Relaxed structures from a DFT study of Be on B's site in BN (F-43m)

They can include metastable forms and reference structures, such as a clean host or a free molecule. Learned potentials proposed many of the starting structures, and made any amorphous part.

A periodic cell (140 B and 140 N atoms), relaxed in r2SCAN:
280
Lattice="0 -10.829 -7.2194 10.829 7.2194 0 7.2194 0 10.829" pbc="T T T"
N 0.902 -9.927 -6.317
N 2.707 -8.122 -6.317
N 9.927 -4.512 -6.317
B 3.61 -9.024 -5.414
B 1.805 -7.219 -5.414
B 5.415 -7.219 -5.414
B 7.219 -5.415 -5.414
B 9.024 -3.61 -5.414
B 10.829 -1.805 -5.414
N 2.707 -9.927 -4.512
N 0.902 -8.122 -4.512
N 4.512 -8.122 -4.512
N 2.707 -6.317 -4.512
N 6.317 -6.317 -4.512
N 4.512 -4.512 -4.512
N 8.122 -4.512 -4.512
N 6.317 -2.707 -4.512
N 9.927 -2.707 -4.512
B 1.805 -9.024 -3.61
B 3.61 -7.219 -3.609
B 7.219 -7.219 -3.609
B 1.805 -5.415 -3.609
B 5.415 -5.415 -3.609
B 9.024 -5.414 -3.61
B 3.61 -3.61 -3.61
B 7.219 -3.61 -3.61
B 10.829 -3.61 -3.61
B 5.415 -1.805 -3.61
B 9.024 -1.805 -3.609
B 10.829 0 -3.61
N 2.707 -8.122 -2.707
N 6.317 -8.122 -2.707
N 4.512 -6.317 -2.707
N 8.122 -6.317 -2.707
N 2.707 -4.512 -2.707
N 6.317 -4.512 -2.707
N 9.927 -4.512 -2.708
N 4.512 -2.707 -2.707
N 8.122 -2.707 -2.707
N 11.731 -2.707 -2.708
N 6.317 -0.902 -2.708
N 9.927 -0.903 -2.707
N 8.122 0.902 -2.707
N 11.731 0.902 -2.707
B 3.61 -9.024 -1.805
B 5.415 -7.219 -1.805
B 3.61 -5.415 -1.805
B 7.219 -5.415 -1.805
B 10.829 -5.415 -1.805
B 1.805 -3.61 -1.805
B 5.415 -3.61 -1.805
B 9.024 -3.61 -1.805
B 12.634 -3.61 -1.805
B 3.61 -1.805 -1.805
B 7.219 -1.805 -1.805
B 10.829 -1.805 -1.805
B 5.415 0 -1.805
B 9.024 0 -1.805
B 12.634 0 -1.805
B 7.219 1.805 -1.805
B 10.829 1.805 -1.805
N 4.512 -8.122 -0.903
N 8.122 -8.122 -0.903
N 2.707 -6.317 -0.902
N 6.317 -6.317 -0.903
N 9.927 -6.317 -0.903
N 4.512 -4.512 -0.903
N 8.122 -4.512 -0.902
N 11.731 -4.512 -0.903
N 2.707 -2.707 -0.902
N 6.317 -2.707 -0.903
N 9.927 -2.707 -0.903
N 13.536 -2.707 -0.903
N 0.902 -0.902 -0.903
N 4.512 -0.902 -0.903
N 8.122 -0.903 -0.903
N 11.731 -0.902 -0.903
N 6.317 0.902 -0.903
N 9.927 0.902 -0.903
N 8.122 2.707 -0.903
N 11.731 2.707 -0.903
N 9.927 4.512 -0.903
B 5.415 -9.024 0
B 3.61 -7.219 0
B 7.219 -7.219 0
B 5.415 -5.415 0
B 9.024 -5.415 0
B 12.634 -5.415 0
B 3.61 -3.61 0
B 7.219 -3.61 0
B 10.829 -3.61 0
B 14.439 -3.61 0
B 1.805 -1.805 0
B 5.415 -1.805 0
B 9.024 -1.805 0
B 12.634 -1.805 0
B 0 0 0
B 3.61 0 0
B 7.219 0 0
B 10.829 0 0
B 5.415 1.805 0
B 9.024 1.805 0
B 12.634 1.805 0
B 7.219 3.61 0
B 10.829 3.61 0
B 9.024 5.415 0
N 6.317 -8.122 0.902
N 4.512 -6.317 0.902
N 8.122 -6.317 0.902
N 11.731 -6.317 0.902
N 2.707 -4.512 0.902
N 6.317 -4.512 0.902
N 9.927 -4.512 0.902
N 13.536 -4.512 0.902
N 4.512 -2.707 0.902
N 8.122 -2.707 0.902
N 11.732 -2.707 0.902
N 15.341 -2.707 0.902
N 2.707 -0.903 0.902
N 6.317 -0.902 0.902
N 9.927 -0.903 0.902
N 13.536 -0.902 0.902
N 4.512 0.902 0.902
N 8.122 0.902 0.902
N 11.732 0.902 0.902
N 6.317 2.707 0.902
N 9.927 2.707 0.902
N 8.122 4.512 0.902
N 11.731 4.512 0.902
B 7.219 -9.024 1.805
B 5.415 -7.219 1.805
B 9.024 -7.219 1.805
B 3.61 -5.415 1.805
B 7.219 -5.415 1.805
B 10.829 -5.415 1.805
B 5.415 -3.61 1.805
B 9.024 -3.61 1.805
B 12.634 -3.61 1.805
B 16.244 -3.61 1.805
B 3.61 -1.805 1.805
B 7.219 -1.805 1.805
B 10.829 -1.805 1.805
B 14.439 -1.805 1.805
B 1.805 0 1.805
B 5.415 0 1.805
B 9.024 0 1.805
B 12.634 0 1.805
B 7.219 1.805 1.805
B 10.829 1.805 1.805
B 9.024 3.61 1.805
B 12.634 3.61 1.805
B 10.829 5.414 1.805
N 6.317 -9.927 2.707
N 8.122 -8.122 2.707
N 6.317 -6.317 2.707
N 9.927 -6.317 2.707
N 4.512 -4.512 2.707
N 8.122 -4.512 2.707
N 11.731 -4.512 2.707
N 15.341 -4.512 2.707
N 6.317 -2.707 2.707
N 9.927 -2.707 2.707
N 13.536 -2.707 2.707
N 4.512 -0.903 2.707
N 8.122 -0.902 2.707
N 11.732 -0.902 2.707
N 15.341 -0.902 2.707
N 6.317 0.902 2.707
N 9.927 0.902 2.707
N 13.536 0.902 2.707
N 8.122 2.707 2.707
N 11.731 2.707 2.707
N 9.927 4.512 2.707
N 13.536 4.512 2.707
N 11.731 6.317 2.707
B 9.024 -9.024 3.61
B 7.219 -7.22 3.61
B 10.829 -7.219 3.61
B 5.415 -5.415 3.61
B 9.024 -5.415 3.61
B 12.634 -5.415 3.61
B 7.219 -3.61 3.61
B 10.829 -3.61 3.61
B 14.439 -3.61 3.61
B 5.415 -1.805 3.61
B 9.024 -1.805 3.61
B 12.634 -1.805 3.61
B 16.244 -1.805 3.61
B 3.61 0 3.61
B 7.219 0 3.61
B 10.829 0 3.61
B 14.439 0 3.61
B 5.415 1.805 3.61
B 9.024 1.805 3.61
B 12.634 1.805 3.61
B 10.829 3.61 3.61
B 14.439 3.61 3.61
B 12.634 5.414 3.61
N 8.122 -6.317 4.512
N 11.732 -6.317 4.512
N 6.317 -4.512 4.512
N 9.927 -4.512 4.512
N 13.536 -4.512 4.512
N 4.512 -2.707 4.512
N 8.122 -2.707 4.512
N 11.731 -2.707 4.512
N 15.341 -2.707 4.512
N 6.317 -0.902 4.512
N 9.927 -0.902 4.512
N 13.536 -0.902 4.512
N 17.146 -0.903 4.512
N 4.512 0.902 4.512
N 8.122 0.902 4.512
N 11.732 0.902 4.512
N 15.341 0.902 4.512
N 9.927 2.707 4.512
N 13.536 2.707 4.512
N 11.731 4.512 4.512
N 13.536 6.317 4.512
B 7.219 -5.415 5.415
B 10.829 -5.415 5.415
B 5.415 -3.61 5.415
B 9.024 -3.61 5.415
B 12.634 -3.61 5.415
B 7.219 -1.805 5.415
B 10.829 -1.805 5.415
B 14.439 -1.805 5.415
B 5.415 0 5.415
B 9.024 0 5.415
B 12.634 0 5.415
B 16.244 0 5.415
B 7.219 1.805 5.415
B 10.829 1.805 5.415
B 14.439 1.805 5.415
B 9.024 3.61 5.415
B 12.634 3.61 5.415
B 14.439 5.414 5.415
N 8.122 -4.512 6.317
N 6.317 -2.707 6.317
N 9.927 -2.707 6.317
N 8.122 -0.902 6.317
N 11.731 -0.902 6.317
N 15.341 -0.902 6.317
N 6.317 0.902 6.317
N 9.927 0.902 6.317
N 13.536 0.902 6.317
N 17.146 0.902 6.317
N 11.731 2.707 6.317
N 15.341 2.707 6.317
N 13.536 4.512 6.317
N 15.341 6.317 6.317
B 7.219 -3.61 7.22
B 9.024 -1.805 7.22
B 7.219 0 7.22
B 10.829 0 7.22
B 14.439 0 7.219
B 9.024 1.805 7.22
B 12.634 1.805 7.22
B 16.244 1.805 7.22
B 10.829 3.61 7.22
B 14.439 3.61 7.22
B 16.244 5.414 7.22
N 8.122 -2.707 8.122
N 6.317 -0.902 8.122
N 9.927 -0.903 8.122
N 8.122 0.902 8.122
N 11.731 0.902 8.122
N 9.927 2.707 8.122
N 13.536 2.707 8.122
N 17.146 2.707 8.122
N 15.341 4.512 8.122
B 7.219 -1.805 9.024
B 9.024 0 9.024
B 10.829 1.805 9.024
B 12.634 3.61 9.024
B 16.244 3.61 9.024
B 14.439 5.415 9.024
N 9.927 0.902 9.926
N 11.731 2.707 9.926
N 13.536 4.512 9.926

A periodic cell (139 B, 1 Be and 140 N atoms, net moment 1 μB), relaxed in r2SCAN:
280
Lattice="0 -10.829 -7.2194 10.829 7.2194 0 7.2194 0 10.829" pbc="T T T"
N 0.957 -9.878 -6.264
N 2.721 -8.11 -6.311
N 9.88 -4.562 -6.265
B 3.611 -9.022 -5.409
B 1.806 -7.218 -5.411
B 5.414 -7.22 -5.411
B 7.218 -5.417 -5.41
B 9.022 -3.628 -5.415
B 10.84 -1.808 -5.417
N 2.723 -9.923 -4.496
N 0.908 -8.11 -4.498
N 4.517 -8.12 -4.507
N 2.712 -6.314 -4.509
N 6.316 -6.319 -4.508
N 4.517 -4.513 -4.513
N 8.11 -4.515 -4.497
N 6.319 -2.708 -4.513
N 9.93 -2.709 -4.511
B 1.806 -9.022 -3.606
B 3.61 -7.218 -3.607
B 7.218 -7.221 -3.606
B 1.805 -5.414 -3.609
B 5.414 -5.415 -3.607
B 9.021 -5.418 -3.605
B 3.612 -3.611 -3.611
B 7.216 -3.611 -3.605
B 10.828 -3.61 -3.613
B 5.417 -1.805 -3.61
B 9.027 -1.808 -3.613
B 10.828 0.003 -3.606
N 2.71 -8.118 -2.703
N 6.319 -8.122 -2.704
N 4.514 -6.316 -2.706
N 8.121 -6.32 -2.701
N 2.713 -4.515 -2.709
N 6.316 -4.513 -2.704
N 9.927 -4.513 -2.704
N 4.518 -2.711 -2.71
N 8.123 -2.707 -2.705
N 11.732 -2.706 -2.705
N 6.32 -0.904 -2.707
N 9.927 -0.901 -2.706
N 8.124 0.902 -2.707
N 11.734 0.906 -2.704
B 3.609 -9.023 -1.803
B 5.414 -7.219 -1.803
B 3.61 -5.415 -1.804
B 7.218 -5.415 -1.802
B 10.827 -5.415 -1.803
B 1.807 -3.612 -1.806
B 5.415 -3.611 -1.803
B 9.024 -3.61 -1.804
B 12.632 -3.609 -1.805
B 3.613 -1.808 -1.806
B 7.22 -1.806 -1.804
B 10.828 -1.804 -1.805
B 5.413 -0.001 -1.804
B 9.024 0.001 -1.803
B 12.633 0.002 -1.803
B 7.219 1.805 -1.802
B 10.829 1.808 -1.803
N 4.511 -8.118 -0.903
N 8.122 -8.124 -0.899
N 2.708 -6.314 -0.902
N 6.317 -6.315 -0.903
N 9.927 -6.318 -0.898
N 4.516 -4.515 -0.902
N 8.123 -4.512 -0.9
N 11.731 -4.512 -0.9
N 2.722 -2.721 -0.906
N 6.319 -2.708 -0.9
N 9.928 -2.707 -0.901
N 13.533 -2.705 -0.904
N 0.957 -0.953 -0.95
N 4.516 -0.904 -0.902
N 8.123 -0.903 -0.901
N 11.732 -0.901 -0.902
N 6.319 0.9 -0.901
N 9.928 0.904 -0.901
N 8.123 2.706 -0.901
N 11.733 2.708 -0.902
N 9.93 4.512 -0.9
B 5.41 -9.021 0
B 3.607 -7.217 0
B 7.215 -7.218 0.001
B 5.414 -5.414 0.001
B 9.023 -5.416 0.003
B 12.632 -5.414 0.003
B 3.611 -3.611 -0.001
B 7.219 -3.611 0.002
B 10.829 -3.61 0.002
B 14.435 -3.606 -0.001
B 1.802 -1.803 -0.015
B 5.413 -1.805 0.002
B 9.024 -1.805 0.001
B 12.632 -1.803 0
B 3.605 -0.001 0.002
B 7.22 0 0.002
B 10.829 0.001 0.001
B 5.412 1.803 0.003
B 9.024 1.807 0.002
B 12.632 1.808 0.001
B 7.215 3.606 0.004
B 10.828 3.616 0.002
B 9.023 5.417 0.02
N 6.314 -8.109 0.893
N 4.509 -6.313 0.901
N 8.122 -6.317 0.905
N 11.731 -6.318 0.905
N 2.708 -4.511 0.903
N 6.318 -4.512 0.904
N 9.927 -4.512 0.905
N 13.536 -4.511 0.904
N 4.514 -2.708 0.904
N 8.123 -2.707 0.904
N 11.732 -2.706 0.904
N 15.329 -2.703 0.892
N 2.711 -0.901 0.903
N 6.319 -0.903 0.904
N 9.928 -0.902 0.904
N 13.533 -0.898 0.901
N 4.515 0.902 0.906
N 8.123 0.902 0.905
N 11.73 0.905 0.903
N 6.315 2.703 0.906
N 9.926 2.707 0.905
N 8.11 4.499 0.906
N 11.731 4.511 0.902
B 7.198 -9.027 1.809
B 5.41 -7.216 1.803
B 9.019 -7.225 1.812
B 7.218 -5.416 1.807
B 10.828 -5.415 1.808
B 5.413 -3.61 1.806
B 9.024 -3.61 1.807
B 12.634 -3.609 1.806
B 16.242 -3.591 1.808
B 3.605 -1.802 1.803
B 7.219 -1.805 1.807
B 10.829 -1.804 1.805
B 14.434 -1.801 1.802
B 1.802 0.016 1.805
B 5.413 -0.001 1.808
B 9.024 0 1.807
B 12.631 0.003 1.804
B 7.218 1.803 1.809
B 10.827 1.807 1.806
B 14.436 1.808 1.805
B 9.02 3.608 1.81
B 12.629 3.615 1.802
B 10.808 5.416 1.805
N 6.269 -9.878 2.661
N 8.12 -8.122 2.712
N 6.316 -6.315 2.708
N 9.928 -6.317 2.709
N 4.512 -4.51 2.709
N 8.122 -4.512 2.709
N 11.733 -4.511 2.709
N 15.342 -4.51 2.711
N 6.318 -2.708 2.709
N 9.928 -2.707 2.708
N 13.536 -2.706 2.707
N 4.514 -0.903 2.71
N 8.123 -0.903 2.709
N 11.732 -0.901 2.708
N 15.328 -0.889 2.705
N 6.317 0.901 2.71
N 9.927 0.903 2.709
N 13.533 0.907 2.707
N 8.12 2.703 2.712
N 11.731 2.708 2.709
N 9.925 4.498 2.724
N 13.535 4.514 2.708
N 11.731 6.319 2.71
B 9.018 -9.028 3.628
B 7.217 -7.224 3.61
B 10.83 -7.218 3.614
B 5.412 -5.415 3.61
B 9.023 -5.416 3.611
B 12.635 -5.414 3.612
B 7.219 -3.61 3.611
B 10.829 -3.61 3.61
B 14.442 -3.609 3.61
Be 18.035 -3.61 3.612
B 5.414 -1.804 3.612
B 9.024 -1.805 3.611
B 12.635 -1.804 3.609
B 16.24 -1.806 3.591
B 3.612 0.001 3.615
B 7.218 -0.001 3.612
B 10.828 0.001 3.61
B 14.434 0.004 3.608
B 5.415 1.805 3.614
B 9.022 1.802 3.614
B 12.631 1.807 3.61
B 10.826 3.606 3.616
B 14.436 3.612 3.61
B 12.629 5.418 3.608
N 8.124 -6.317 4.514
N 11.736 -6.314 4.515
N 6.318 -4.512 4.513
N 9.929 -4.512 4.513
N 13.537 -4.513 4.513
N 4.512 -2.707 4.514
N 8.124 -2.708 4.513
N 11.734 -2.708 4.511
N 15.341 -2.709 4.511
N 6.319 -0.903 4.516
N 9.928 -0.903 4.512
N 13.536 -0.902 4.512
N 17.148 -0.902 4.511
N 4.516 0.904 4.518
N 8.122 0.9 4.516
N 11.732 0.902 4.513
N 15.341 0.904 4.513
N 9.925 2.702 4.519
N 13.536 2.709 4.514
N 11.732 4.512 4.516
N 13.537 6.317 4.516
B 7.218 -5.417 5.414
B 10.83 -5.414 5.416
B 5.414 -3.609 5.416
B 9.024 -3.611 5.414
B 12.636 -3.609 5.414
B 7.219 -1.806 5.418
B 10.831 -1.805 5.413
B 14.442 -1.807 5.411
B 5.415 0 5.419
B 9.023 -0.002 5.417
B 12.634 0 5.414
B 16.245 -0.004 5.411
B 7.218 1.804 5.419
B 10.827 1.803 5.419
B 14.438 1.806 5.415
B 9.022 3.607 5.42
B 12.632 3.61 5.418
B 14.438 5.416 5.418
N 8.125 -4.515 6.315
N 6.319 -2.708 6.319
N 9.933 -2.711 6.314
N 8.124 -0.904 6.318
N 11.736 -0.904 6.314
N 15.344 -0.903 6.316
N 6.318 0.903 6.319
N 9.928 0.9 6.319
N 13.539 0.902 6.317
N 17.147 0.903 6.318
N 11.732 2.706 6.321
N 15.342 2.709 6.319
N 13.537 4.513 6.321
N 15.342 6.318 6.32
B 7.22 -3.612 7.218
B 9.026 -1.808 7.218
B 7.218 -0.001 7.226
B 10.831 -0.002 7.219
B 14.439 -0.001 7.219
B 9.019 1.799 7.227
B 12.633 1.804 7.222
B 16.243 1.806 7.22
B 10.826 3.607 7.224
B 14.439 3.612 7.223
B 16.246 5.418 7.225
N 8.129 -2.72 8.111
N 6.32 -0.901 8.124
N 9.942 -0.908 8.11
N 8.121 0.899 8.123
N 11.734 0.901 8.123
N 9.926 2.705 8.127
N 13.538 2.707 8.124
N 17.148 2.707 8.122
N 15.344 4.514 8.126
B 7.231 -1.802 9.028
B 9.02 -0.017 9.028
B 10.823 1.8 9.03
B 12.633 3.609 9.028
B 16.246 3.615 9.03
B 14.441 5.419 9.03
N 9.929 0.899 9.931
N 11.733 2.706 9.929
N 13.537 4.512 9.928

A periodic cell (64 B and 64 N atoms), relaxed in HSE06:
128
Lattice="-7.2194 0 7.2194 0 7.2194 7.2194 -7.2194 7.2194 0" pbc="T T T"
B 0 0 0.001
B -1.805 1.805 0.001
B -3.61 3.61 0.001
B -5.415 5.415 0.001
B -1.805 0 1.806
B -3.61 1.805 1.806
B 0 1.805 1.806
B -5.415 3.61 1.806
B -1.805 3.61 1.806
B -7.219 5.415 1.806
B -3.61 5.415 1.806
B -5.415 7.219 1.806
N -2.707 2.707 2.706
N -4.512 4.512 2.707
N -6.317 6.317 2.707
N -8.122 8.122 2.707
B -3.61 0 3.61
B -5.415 1.805 3.61
B -1.805 1.805 3.61
B -7.219 3.61 3.611
B -3.61 3.61 3.61
B 0 3.61 3.61
B -9.024 5.415 3.61
B -5.415 5.415 3.61
B -1.805 5.415 3.61
B -7.219 7.219 3.61
B -3.61 7.219 3.61
B -5.415 9.024 3.61
N -4.512 2.707 4.511
N -6.317 4.512 4.511
N -2.707 4.512 4.511
N -8.122 6.317 4.511
N -4.512 6.317 4.511
N -9.927 8.122 4.511
N -6.317 8.122 4.511
N -8.122 9.927 4.511
B -5.415 0 5.415
B -7.219 1.805 5.415
B -3.61 1.805 5.415
B -9.024 3.61 5.415
B -5.415 3.61 5.415
B -1.805 3.61 5.415
B -10.829 5.415 5.415
B -7.219 5.415 5.415
B -3.61 5.415 5.415
B 0 5.415 5.415
B -9.024 7.219 5.415
B -5.415 7.219 5.415
B -1.805 7.219 5.415
B -7.219 9.024 5.415
B -3.61 9.024 5.415
B -5.415 10.829 5.415
N -6.317 2.707 6.316
N -8.122 4.512 6.316
N -4.512 4.512 6.316
N -9.927 6.317 6.316
N -6.317 6.317 6.316
N -2.707 6.317 6.316
N -11.731 8.122 6.316
N -8.122 8.122 6.316
N -4.512 8.122 6.316
N -9.927 9.927 6.316
N -6.317 9.927 6.316
N -8.122 11.731 6.316
B -5.415 1.805 7.22
B -7.219 3.61 7.22
B -3.61 3.61 7.22
B -9.024 5.415 7.22
B -5.415 5.415 7.22
B -1.805 5.415 7.22
B -10.829 7.219 7.22
B -7.219 7.219 7.22
B -3.61 7.219 7.22
B -9.024 9.024 7.22
B -5.415 9.024 7.22
B -7.219 10.829 7.22
N -8.122 2.707 8.121
N -9.927 4.512 8.121
N -6.317 4.512 8.121
N -11.731 6.317 8.121
N -8.122 6.317 8.121
N -4.512 6.317 8.121
N -13.536 8.122 8.121
N -9.927 8.122 8.121
N -6.317 8.122 8.121
N -2.707 8.122 8.121
N -11.731 9.927 8.121
N -8.122 9.927 8.121
N -4.512 9.927 8.121
N -9.927 11.731 8.121
N -6.317 11.731 8.121
N -8.122 13.536 8.121
B -5.415 3.61 9.025
B -7.219 5.415 9.025
B -3.61 5.415 9.025
B -9.024 7.219 9.025
B -5.415 7.219 9.025
B -10.829 9.024 9.025
B -7.219 9.024 9.025
B -9.024 10.829 9.025
N -8.122 4.512 9.926
N -9.927 6.317 9.926
N -6.317 6.317 9.926
N -11.731 8.122 9.926
N -8.122 8.122 9.926
N -4.512 8.122 9.926
N -13.536 9.927 9.926
N -9.927 9.927 9.926
N -6.317 9.927 9.926
N -11.731 11.731 9.926
N -8.122 11.731 9.926
N -9.927 13.536 9.926
B -5.415 5.415 10.83
B -7.219 7.219 10.83
B -9.024 9.024 10.83
B -10.829 10.829 10.83
N -8.122 6.317 11.731
N -9.927 8.122 11.731
N -6.317 8.122 11.731
N -11.731 9.927 11.731
N -8.122 9.927 11.731
N -13.536 11.731 11.731
N -9.927 11.732 11.731
N -11.731 13.536 11.731
N -8.122 8.122 13.536
N -9.927 9.927 13.536
N -11.731 11.731 13.536
N -13.536 13.536 13.536

A periodic cell (63 B, 1 Be and 64 N atoms, charge -1), relaxed in HSE06:
128
Lattice="-7.2194 0 7.2194 0 7.2194 7.2194 -7.2194 7.2194 0" pbc="T T T"
Be 0 0.001 0.001
B -1.803 3.606 1.802
N -2.708 2.706 2.706
N -4.512 4.513 2.705
N -6.317 6.317 2.707
N -8.121 8.119 2.709
B -3.61 3.609 3.61
B -5.417 5.417 3.607
B -7.22 7.217 3.604
B -9.021 9.021 3.607
N -4.511 2.706 4.512
N -6.317 4.512 4.511
N -2.708 4.513 4.511
N -8.123 6.316 4.513
N -4.511 6.315 4.512
N -9.925 8.121 4.511
N -6.317 8.12 4.511
N -8.123 9.927 4.512
B -5.418 3.605 5.417
B -7.22 5.412 5.414
B -3.606 5.416 5.421
B -9.025 7.218 5.415
B -5.413 7.219 5.413
B -10.832 9.018 5.418
B -7.218 9.026 5.412
B -9.023 10.832 5.419
N -6.318 2.709 6.317
N -8.122 4.512 6.315
N -4.514 4.511 6.316
N -9.926 6.314 6.315
N -6.318 6.317 6.316
N -2.708 6.317 6.318
N -11.73 8.118 6.318
N -8.12 8.122 6.316
N -4.513 8.121 6.316
N -9.927 9.924 6.316
N -6.317 9.926 6.316
N -8.122 11.73 6.317
B -7.218 3.604 7.221
B -9.026 5.412 7.22
B -5.413 5.413 7.221
B -10.833 7.218 7.22
B -7.22 7.219 7.221
B -3.604 7.217 7.22
B -12.636 9.021 7.237
B -9.025 9.025 7.22
B -5.412 9.026 7.219
B -10.829 10.828 7.225
B -7.22 10.836 7.221
B -9.02 12.637 7.241
N -8.12 2.709 8.119
N -9.928 4.513 8.121
N -6.316 4.513 8.122
N -11.732 6.32 8.119
N -8.121 6.316 8.121
N -4.513 6.315 8.123
N -9.926 8.123 8.122
N -6.317 8.123 8.119
N -2.709 8.118 8.12
N -11.723 9.936 8.12
N -8.122 9.925 8.121
N -4.513 9.926 8.121
N -9.935 11.72 8.121
N -6.318 11.731 8.12
N -13.488 8.173 8.168
N -8.17 13.488 8.169
B -10.833 5.42 9.021
B -7.218 5.413 9.027
B -12.639 7.24 9.021
B -9.026 7.219 9.026
B -5.414 7.219 9.026
B -14.422 9.02 9.021
B -10.832 9.027 9.027
B -7.22 9.025 9.027
B -3.606 9.02 9.021
B -12.631 10.827 9.027
B -9.027 10.829 9.028
B -5.418 10.832 9.022
B -10.826 12.631 9.027
B -7.239 12.638 9.022
B -9.021 14.419 9.023
N -8.121 4.51 9.925
N -9.925 6.317 9.927
N -6.315 6.315 9.925
N -11.723 8.122 9.935
N -8.123 8.121 9.925
N -4.512 8.122 9.925
N -13.536 9.934 9.934
N -9.928 9.925 9.926
N -6.318 9.926 9.926
N -11.731 11.731 9.925
N -8.121 11.721 9.934
N -9.937 13.536 9.936
B -9.019 5.416 10.833
B -10.83 7.224 10.83
B -7.219 7.219 10.834
B -12.632 9.026 10.83
B -9.026 9.027 10.832
B -5.417 9.021 10.833
B -14.433 10.827 10.83
B -10.829 10.829 10.829
B -7.225 10.828 10.831
B -12.632 12.63 10.832
B -9.025 12.631 10.828
B -10.829 14.434 10.83
N -8.119 6.318 11.729
N -9.934 8.121 11.721
N -6.318 8.119 11.728
N -11.729 9.926 11.73
N -8.123 9.934 11.723
N -13.536 11.721 11.722
N -9.927 11.732 11.73
N -11.722 13.534 11.72
B -9.02 7.237 12.639
B -10.827 9.024 12.633
B -7.236 9.02 12.638
B -12.631 10.829 12.632
B -9.027 10.829 12.632
B -14.42 12.637 12.639
B -10.832 12.631 12.633
B -12.636 14.42 12.636
N -8.17 8.172 13.485
N -9.934 9.934 13.534
N -11.722 11.721 13.536
N -13.486 13.488 13.485
B -9.02 9.019 14.422
B -10.828 10.827 14.434
B -12.638 12.638 14.421

A periodic cell (63 B, 1 Be and 64 N atoms, net moment 1 μB), relaxed in HSE06:
128
Lattice="-7.2194 0 7.2194 0 7.2194 7.2194 -7.2194 7.2194 0" pbc="T T T"
B -1.804 3.607 1.802
B -3.612 5.415 1.802
N -2.706 2.706 2.708
N -4.513 4.512 2.707
N -6.318 6.317 2.713
N -8.121 8.12 2.712
B -1.804 1.803 3.608
B -3.61 3.608 3.607
B -5.416 5.413 3.608
B -7.22 7.218 3.607
B -3.609 7.22 3.609
N -4.513 2.705 4.513
N -6.317 4.51 4.513
N -2.707 4.512 4.513
N -8.123 6.315 4.514
N -4.511 6.316 4.513
N -9.927 8.121 4.513
N -6.316 8.121 4.513
N -8.122 9.927 4.513
B -3.613 1.801 5.413
B -5.417 3.605 5.413
B -1.802 3.612 5.414
B -7.22 5.412 5.414
B -3.606 5.416 5.414
B -9.026 7.218 5.414
B -5.413 7.219 5.415
B -7.219 9.025 5.415
N -6.319 2.706 6.319
N -8.122 4.511 6.317
N -4.511 4.511 6.317
N -9.927 6.316 6.317
N -6.317 6.315 6.317
N -2.705 6.318 6.319
N -11.732 8.119 6.319
N -8.122 8.12 6.317
N -4.512 8.121 6.317
N -9.927 9.926 6.317
N -6.317 9.925 6.317
N -8.12 11.733 6.319
B -5.42 1.799 7.216
B -7.221 3.604 7.218
B -3.61 3.608 7.212
B -9.026 5.412 7.218
B -5.414 5.413 7.219
B -10.834 7.217 7.218
B -7.219 7.219 7.219
B -3.605 7.219 7.219
B -9.024 9.024 7.219
B -5.413 9.025 7.22
B -7.219 10.832 7.219
B -9.02 12.637 7.222
N -8.12 2.708 8.121
N -9.927 4.511 8.122
N -6.316 4.511 8.122
N -11.731 6.318 8.121
N -8.122 6.316 8.12
N -4.512 6.315 8.122
N -9.927 8.122 8.122
N -6.317 8.12 8.121
N -2.707 8.119 8.121
N -11.724 9.933 8.128
N -8.122 9.925 8.122
N -4.512 9.926 8.122
N -9.933 11.724 8.127
N -6.319 11.73 8.121
N -13.482 8.175 8.187
N -8.17 13.486 8.185
B -5.415 3.608 9.024
B -7.22 5.414 9.024
B -3.611 5.413 9.024
B -12.633 7.224 9.024
B -9.025 7.218 9.024
B -5.414 7.22 9.024
B -14.432 9.024 9.024
B -10.83 9.023 9.024
B -7.218 9.024 9.024
B -3.608 9.021 9.021
B -9.025 10.826 9.024
B -5.417 10.83 9.021
B -7.233 12.631 9.023
B -9.025 14.425 9.023
N -8.122 4.512 9.926
N -9.926 6.316 9.927
N -6.316 6.316 9.925
N -11.721 8.124 9.938
N -8.122 8.122 9.925
N -4.512 8.121 9.927
N -13.534 9.936 9.938
N -9.927 9.926 9.927
N -6.317 9.926 9.927
N -11.731 11.73 9.927
N -8.124 11.72 9.938
N -9.937 13.533 9.938
B -9.021 5.417 10.83
B -5.413 5.412 10.826
B -7.219 7.219 10.829
B -12.632 9.025 10.828
B -9.026 9.024 10.827
B -5.418 9.021 10.829
B -14.437 10.829 10.829
B -10.829 10.828 10.828
B -7.222 10.827 10.829
B -9.026 12.631 10.829
B -10.83 14.436 10.829
N -8.119 6.319 11.732
N -9.934 8.123 11.723
N -6.319 8.119 11.73
N -11.731 9.926 11.731
N -8.124 9.934 11.722
N -13.535 11.723 11.723
N -9.927 11.73 11.732
N -11.724 13.534 11.722
B -9.022 7.236 12.63
B -10.829 9.025 12.632
B -7.239 9.022 12.628
B -12.632 10.828 12.632
B -9.026 10.827 12.632
B -14.42 12.635 12.63
B -10.83 12.631 12.632
B -12.636 14.419 12.628
N -8.168 8.172 13.491
N -9.936 9.934 13.536
N -11.722 11.721 13.535
N -13.486 13.488 13.491
Be -7.229 7.208 14.41
B -9.024 9.022 14.419
B -10.829 10.828 14.434
B -12.634 12.632 14.419
